Relaxed structures: TaWSSe3

Hydrostatic pressure was applied to TaWSSe3. The atoms and the lattice relaxed at each pressure.

TaWSSe3 (P-3m1), relaxed in rVV10 (our DFT code):
{"group": "P-3m1", "cell": {"a": 3.388, "c": 25.885}, "sites": [["S", "2d", "1/3", "2/3", 0.3141], ["Se", "2d", "1/3", "2/3", 0.4381], ["Se", "2d", "1/3", "2/3", 0.8055], ["Se", "2d", "1/3", "2/3", 0.9391], ["Ta", "2d", "1/3", "2/3", 0.1276], ["W", "2d", "1/3", "2/3", 0.6274]]}

TaWSSe3 (P-3m1), relaxed in LDA (VASP):
{"group": "P-3m1", "cell": {"a": 3.292, "c": 25.124}, "sites": [["S", "2d", "1/3", "2/3", 0.3129], ["Se", "2d", "1/3", "2/3", 0.4388], ["Se", "2d", "1/3", "2/3", 0.805], ["Se", "2d", "1/3", "2/3", 0.9407], ["Ta", "2d", "1/3", "2/3", 0.1271], ["W", "2d", "1/3", "2/3", 0.6276]]}

TaWSSe3 (P-3m1), relaxed in r2SCAN+D3(BJ)-ATM+SOC (our DFT code):
{"group": "P-3m1", "cell": {"a": 3.342, "c": 25.919}, "sites": [["S", "2d", "1/3", "2/3", 0.3149], ["Se", "2d", "1/3", "2/3", 0.4366], ["Se", "2d", "1/3", "2/3", 0.8072], ["Se", "2d", "1/3", "2/3", 0.9381], ["Ta", "2d", "1/3", "2/3", 0.1274], ["W", "2d", "1/3", "2/3", 0.6275]]}

TaWSSe3 (P-3m1), relaxed in SCAN+rVV10 (VASP):
{"group": "P-3m1", "cell": {"a": 3.33, "c": 25.872}, "sites": [["S", "2d", "1/3", "2/3", 0.313], ["Se", "2d", "1/3", "2/3", 0.4348], ["Se", "2d", "1/3", "2/3", 0.8078], ["Se", "2d", "1/3", "2/3", 0.9387], ["Ta", "2d", "1/3", "2/3", 0.1267], ["W", "2d", "1/3", "2/3", 0.6294]]}

TaWSSe3 (P-3m1), relaxed in HSE06+D3(BJ) (our DFT code):
{"group": "P-3m1", "cell": {"a": 3.282, "c": 24.666}, "sites": [["S", "2d", "1/3", "2/3", 0.3123], ["Se", "2d", "1/3", "2/3", 0.4402], ["Se", "2d", "1/3", "2/3", 0.8038], ["Se", "2d", "1/3", "2/3", 0.9416], ["Ta", "2d", "1/3", "2/3", 0.1272], ["W", "2d", "1/3", "2/3", 0.6271]]}

TaWSSe3 (P-3m1), at 2 GPa, relaxed in r2SCAN+D3(BJ) (our DFT code):
{"group": "P-3m1", "cell": {"a": 3.317, "c": 25.011}, "sites": [["S", "2d", "1/3", "2/3", 0.313], ["Se", "2d", "1/3", "2/3", 0.4392], ["Se", "2d", "1/3", "2/3", 0.8046], ["Se", "2d", "1/3", "2/3", 0.9403], ["Ta", "2d", "1/3", "2/3", 0.1275], ["W", "2d", "1/3", "2/3", 0.6273]]}

TaWSSe3 (P-3m1), at 2 GPa, relaxed in rVV10 (our DFT code):
{"group": "P-3m1", "cell": {"a": 3.364, "c": 25.259}, "sites": [["S", "2d", "1/3", "2/3", 0.3128], ["Se", "2d", "1/3", "2/3", 0.4399], ["Se", "2d", "1/3", "2/3", 0.8036], ["Se", "2d", "1/3", "2/3", 0.9407], ["Ta", "2d", "1/3", "2/3", 0.1278], ["W", "2d", "1/3", "2/3", 0.6273]]}

TaWSSe3 (P-3m1), at 2 GPa, relaxed in r2SCAN+D3(BJ)-ATM+SOC (our DFT code):
{"group": "P-3m1", "cell": {"a": 3.32, "c": 25.167}, "sites": [["S", "2d", "1/3", "2/3", 0.3134], ["Se", "2d", "1/3", "2/3", 0.4389], ["Se", "2d", "1/3", "2/3", 0.8049], ["Se", "2d", "1/3", "2/3", 0.9398], ["Ta", "2d", "1/3", "2/3", 0.1276], ["W", "2d", "1/3", "2/3", 0.6272]]}

TaWSSe3 (P-3m1), at 2 GPa, relaxed in SCAN+rVV10 (VASP):
{"group": "P-3m1", "cell": {"a": 3.309, "c": 25.151}, "sites": [["S", "2d", "1/3", "2/3", 0.3134], ["Se", "2d", "1/3", "2/3", 0.4388], ["Se", "2d", "1/3", "2/3", 0.8054], ["Se", "2d", "1/3", "2/3", 0.9402], ["Ta", "2d", "1/3", "2/3", 0.1272], ["W", "2d", "1/3", "2/3", 0.6272]]}

TaWSSe3 (P-3m1), at 2 GPa, relaxed in HSE06+D3(BJ) (our DFT code):
{"group": "P-3m1", "cell": {"a": 3.261, "c": 24.261}, "sites": [["S", "2d", "1/3", "2/3", 0.3113], ["Se", "2d", "1/3", "2/3", 0.4415], ["Se", "2d", "1/3", "2/3", 0.8024], ["Se", "2d", "1/3", "2/3", 0.9427], ["Ta", "2d", "1/3", "2/3", 0.1274], ["W", "2d", "1/3", "2/3", 0.6271]]}

TaWSSe3 (P-3m1), at 4 GPa, relaxed in r2SCAN+D3(BJ) (our DFT code):
{"group": "P-3m1", "cell": {"a": 3.297, "c": 24.588}, "sites": [["S", "2d", "1/3", "2/3", 0.312], ["Se", "2d", "1/3", "2/3", 0.4405], ["Se", "2d", "1/3", "2/3", 0.8033], ["Se", "2d", "1/3", "2/3", 0.9414], ["Ta", "2d", "1/3", "2/3", 0.1276], ["W", "2d", "1/3", "2/3", 0.6272]]}

TaWSSe3 (P-3m1), at 4 GPa, relaxed in rVV10 (our DFT code):
{"group": "P-3m1", "cell": {"a": 3.342, "c": 24.845}, "sites": [["S", "2d", "1/3", "2/3", 0.3117], ["Se", "2d", "1/3", "2/3", 0.4411], ["Se", "2d", "1/3", "2/3", 0.8024], ["Se", "2d", "1/3", "2/3", 0.9419], ["Ta", "2d", "1/3", "2/3", 0.1278], ["W", "2d", "1/3", "2/3", 0.6272]]}

TaWSSe3 (P-3m1), at 4 GPa, relaxed in r2SCAN+D3(BJ)-ATM+SOC (our DFT code):
{"group": "P-3m1", "cell": {"a": 3.3, "c": 24.707}, "sites": [["S", "2d", "1/3", "2/3", 0.3123], ["Se", "2d", "1/3", "2/3", 0.4403], ["Se", "2d", "1/3", "2/3", 0.8035], ["Se", "2d", "1/3", "2/3", 0.941], ["Ta", "2d", "1/3", "2/3", 0.1277], ["W", "2d", "1/3", "2/3", 0.6271]]}

TaWSSe3 (P-3m1), at 4 GPa, relaxed in SCAN+rVV10 (VASP):
{"group": "P-3m1", "cell": {"a": 3.289, "c": 24.714}, "sites": [["S", "2d", "1/3", "2/3", 0.3128], ["Se", "2d", "1/3", "2/3", 0.4404], ["Se", "2d", "1/3", "2/3", 0.8028], ["Se", "2d", "1/3", "2/3", 0.9403], ["Ta", "2d", "1/3", "2/3", 0.1285], ["W", "2d", "1/3", "2/3", 0.6268]]}

TaWSSe3 (P-3m1), at 4 GPa, relaxed in HSE06+D3(BJ) (our DFT code):
{"group": "P-3m1", "cell": {"a": 3.243, "c": 23.961}, "sites": [["S", "2d", "1/3", "2/3", 0.3104], ["Se", "2d", "1/3", "2/3", 0.4425], ["Se", "2d", "1/3", "2/3", 0.8014], ["Se", "2d", "1/3", "2/3", 0.9435], ["Ta", "2d", "1/3", "2/3", 0.1275], ["W", "2d", "1/3", "2/3", 0.627]]}

TaWSSe3 (P-3m1), at 6 GPa, relaxed in r2SCAN+D3(BJ) (our DFT code):
{"group": "P-3m1", "cell": {"a": 3.279, "c": 24.273}, "sites": [["S", "2d", "1/3", "2/3", 0.3112], ["Se", "2d", "1/3", "2/3", 0.4415], ["Se", "2d", "1/3", "2/3", 0.8023], ["Se", "2d", "1/3", "2/3", 0.9423], ["Ta", "2d", "1/3", "2/3", 0.1277], ["W", "2d", "1/3", "2/3", 0.6271]]}

TaWSSe3 (P-3m1), at 6 GPa, relaxed in rVV10 (our DFT code):
{"group": "P-3m1", "cell": {"a": 3.321, "c": 24.545}, "sites": [["S", "2d", "1/3", "2/3", 0.3109], ["Se", "2d", "1/3", "2/3", 0.4421], ["Se", "2d", "1/3", "2/3", 0.8014], ["Se", "2d", "1/3", "2/3", 0.9428], ["Ta", "2d", "1/3", "2/3", 0.1278], ["W", "2d", "1/3", "2/3", 0.6272]]}

TaWSSe3 (P-3m1), at 6 GPa, relaxed in r2SCAN+D3(BJ)-ATM+SOC (our DFT code):
{"group": "P-3m1", "cell": {"a": 3.282, "c": 24.372}, "sites": [["S", "2d", "1/3", "2/3", 0.3115], ["Se", "2d", "1/3", "2/3", 0.4413], ["Se", "2d", "1/3", "2/3", 0.8024], ["Se", "2d", "1/3", "2/3", 0.942], ["Ta", "2d", "1/3", "2/3", 0.1278], ["W", "2d", "1/3", "2/3", 0.6271]]}

TaWSSe3 (P-3m1), at 6 GPa, relaxed in SCAN+rVV10 (VASP):
{"group": "P-3m1", "cell": {"a": 3.271, "c": 24.364}, "sites": [["S", "2d", "1/3", "2/3", 0.3103], ["Se", "2d", "1/3", "2/3", 0.4402], ["Se", "2d", "1/3", "2/3", 0.8031], ["Se", "2d", "1/3", "2/3", 0.9425], ["Ta", "2d", "1/3", "2/3", 0.1271], ["W", "2d", "1/3", "2/3", 0.6282]]}

TaWSSe3 (P-3m1), at 6 GPa, relaxed in HSE06+D3(BJ) (our DFT code):
{"group": "P-3m1", "cell": {"a": 3.225, "c": 23.731}, "sites": [["S", "2d", "1/3", "2/3", 0.3097], ["Se", "2d", "1/3", "2/3", 0.4432], ["Se", "2d", "1/3", "2/3", 0.8005], ["Se", "2d", "1/3", "2/3", 0.9442], ["Ta", "2d", "1/3", "2/3", 0.1276], ["W", "2d", "1/3", "2/3", 0.627]]}

TaWSSe3 (P-3m1), at 8 GPa, relaxed in r2SCAN+D3(BJ) (our DFT code):
{"group": "P-3m1", "cell": {"a": 3.261, "c": 24.026}, "sites": [["S", "2d", "1/3", "2/3", 0.3105], ["Se", "2d", "1/3", "2/3", 0.4423], ["Se", "2d", "1/3", "2/3", 0.8014], ["Se", "2d", "1/3", "2/3", 0.943], ["Ta", "2d", "1/3", "2/3", 0.1277], ["W", "2d", "1/3", "2/3", 0.6271]]}

TaWSSe3 (P-3m1), at 8 GPa, relaxed in rVV10 (our DFT code):
{"group": "P-3m1", "cell": {"a": 3.302, "c": 24.305}, "sites": [["S", "2d", "1/3", "2/3", 0.3102], ["Se", "2d", "1/3", "2/3", 0.4428], ["Se", "2d", "1/3", "2/3", 0.8006], ["Se", "2d", "1/3", "2/3", 0.9435], ["Ta", "2d", "1/3", "2/3", 0.1279], ["W", "2d", "1/3", "2/3", 0.6272]]}

TaWSSe3 (P-3m1), at 8 GPa, relaxed in LDA (VASP):
{"group": "P-3m1", "cell": {"a": 3.217, "c": 23.656}, "sites": [["S", "2d", "1/3", "2/3", 0.3089], ["Se", "2d", "1/3", "2/3", 0.4436], ["Se", "2d", "1/3", "2/3", 0.7999], ["Se", "2d", "1/3", "2/3", 0.9449], ["Ta", "2d", "1/3", "2/3", 0.1276], ["W", "2d", "1/3", "2/3", 0.6274]]}

TaWSSe3 (P-3m1), at 8 GPa, relaxed in r2SCAN+D3(BJ)-ATM+SOC (our DFT code):
{"group": "P-3m1", "cell": {"a": 3.265, "c": 24.112}, "sites": [["S", "2d", "1/3", "2/3", 0.3108], ["Se", "2d", "1/3", "2/3", 0.4421], ["Se", "2d", "1/3", "2/3", 0.8016], ["Se", "2d", "1/3", "2/3", 0.9428], ["Ta", "2d", "1/3", "2/3", 0.1278], ["W", "2d", "1/3", "2/3", 0.6271]]}

TaWSSe3 (P-3m1), at 8 GPa, relaxed in SCAN+rVV10 (VASP):
{"group": "P-3m1", "cell": {"a": 3.254, "c": 24.112}, "sites": [["S", "2d", "1/3", "2/3", 0.3102], ["Se", "2d", "1/3", "2/3", 0.4415], ["Se", "2d", "1/3", "2/3", 0.8021], ["Se", "2d", "1/3", "2/3", 0.9431], ["Ta", "2d", "1/3", "2/3", 0.1273], ["W", "2d", "1/3", "2/3", 0.6276]]}

TaWSSe3 (P-3m1), at 8 GPa, relaxed in HSE06+D3(BJ) (our DFT code):
{"group": "P-3m1", "cell": {"a": 3.209, "c": 23.542}, "sites": [["S", "2d", "1/3", "2/3", 0.3091], ["Se", "2d", "1/3", "2/3", 0.4439], ["Se", "2d", "1/3", "2/3", 0.7998], ["Se", "2d", "1/3", "2/3", 0.9448], ["Ta", "2d", "1/3", "2/3", 0.1276], ["W", "2d", "1/3", "2/3", 0.627]]}
